Relaxed structures: Ba3Al3SiGe2

In Ba3Al3SiGe2, one Si atom in 4 was replaced by Zn or As. All runs used one cell of 36 atoms, in which the atoms and the lattice relaxed.

Zn substituting for Si in Ba3Al3SiGe2 (R32), 1 in 4, relaxed in PBE (Quantum ESPRESSO):
{"group": "R32", "cell": {"a": 15.182, "c": 15.501}, "sites": [["Al", "9d", 0, 0.3351, 0], ["Al", "9d", 0, 0.8349, 0], ["Al", "18f", 0.0026, 0.8346, 0.3362], ["Ba", "9e", 0, 0.167, 0.5], ["Ba", "9e", 0, 0.666, 0.5], ["Ba", "18f", 0.0001, 0.1681, 0.1665], ["Ge", "6c", 0, 0, 0.3313], ["Ge", "18f", 0.0019, 0.5022, 0.3342], ["Si", "9d", 0, 0.5001, 0], ["Zn", "3a", 0, 0, 0]]}

As substituting for Si in Ba3Al3SiGe2 (R32), 1 in 4, relaxed in PBE (Quantum ESPRESSO):
{"group": "R32", "cell": {"a": 15.104, "c": 15.519}, "sites": [["Al", "9e", 0, 0.3363, 0.5], ["Al", "9e", 0, 0.8303, 0.5], ["Al", "18f", 0.0022, 0.8339, 0.8255], ["As", "3b", 0, 0, 0.5], ["Ba", "9d", 0, 0.1661, 0], ["Ba", "9d", 0, 0.6683, 0], ["Ba", "18f", 0.0001, 0.1669, 0.3343], ["Ge", "6c", 0, 0, 0.1597], ["Ge", "18f", 0.0014, 0.4997, 0.8312], ["Si", "9e", 0, 0.5005, 0.5]]}
